Magnetic moments of NdFe4As12 (Im-3)

The starting structure is Materials Project mp-1209892.

Method
VASP relaxed the atoms and the lattice in PBE, with PBE PAW potentials (Fe_pv, As, Nd_3), a 520 eV cutoff, Gaussian smearing of 0.1 eV and 5×5×5 k-points along the computed cell's own vectors. The spins are collinear and spin–orbit coupling is left out, so no moment has an orbital part. An atom's moment is the part within a sphere round it, so the atoms' moments needn't add up to the cell's. In a test, a search of spin orders like the one below ended with antiparallel spins for three in four known antiferromagnets, and with parallel ones for seven in eight ferromagnets.

Computing times, on virtual CPUs of a shared Intel Xeon server
Method | k-points | Work | Runs | Total CPU time
PBE (VASP) | 5×5×5 | 1 cell of 17 atoms, relaxed | 4 | 1.7 h
A total includes any relaxation, mostly from another method's geometry, and further runs for band edges, spin states, other properties or references, whose cells and meshes can differ.

The 4f electrons of Nd are frozen in the core, as in Nd³⁺, so no computed moment includes theirs. By Hund's rules the free ion has 3.27 μB, from spin and orbit together, and a crystal's field can lower that. The PBE formation energy is against the pure elements, each relaxed by the same method, and has no fitted corrections. In a test on known compounds, such values lay typically 0.05 eV per atom from measured enthalpies, and over 0.18 in one case of ten. It doesn't show whether the crystal is stable against other compounds.

Results
Property | Method and value
Net spin moment of the 17-atom cell, without the 4f electrons of Nd | PBE gives 0.72 μB
Formation energy | PBE gives −0.375 eV/atom
Volume | PBE gives 17.14 Å³ per atom

In PBE the state given has parallel spins, and no gap or one of under 0.1 eV. Its spins started with sizes of 3 μB on Fe. The crystal was first relaxed from a start with parallel spins, and two other patterns of signs were then tried at that geometry. The first state is the one given. The nearest other had no atom with a moment of 0.1 μB or more, with a net moment of 0.00 μB for this cell, and lay 1 meV per atom of Fe above it. So small a difference leaves the true order open. The relaxation kept the symmetry of the atoms and their starting spins. Any distortions of under 0.02 Å were then averaged out.

Structure
The crystal is cubic (Im-3). Its 17-atom cell in fractional coordinates:
a, b, c = 7.234, 7.234, 7.234 Å; α, β, γ = 109.47°, 109.47°, 109.47°
Fe 0.5 0 0
Fe 0 0.5 0
Fe 0 0 0.5
Fe 0.5 0.5 0.5
As 0.5008 0.657 0.8437
As 0.4992 0.343 0.1563
As 0.8133 0.657 0.1563
As 0.1867 0.343 0.8437
As 0.8437 0.1867 0.343
As 0.1563 0.8133 0.657
As 0.1563 0.4992 0.343
As 0.8437 0.5008 0.657
As 0.657 0.1563 0.8133
As 0.343 0.8437 0.1867
As 0.343 0.1563 0.4992
As 0.657 0.8437 0.5008
Nd 0 0 0

Spin moments in μB, without the 4f electrons of Nd, in the same order of atoms:
PBE: 0.20 0.20 0.20 0.20 0.00 0.00 0.00 0.00 0.00 0.00 0.00 0.00 0.00 0.00 0.00 0.00 −0.03

Experiment
The measured lattice constant a is 8.309 Å (Jeitschko et al., 2000; one of 2 reports), while PBE gives 8.353 Å.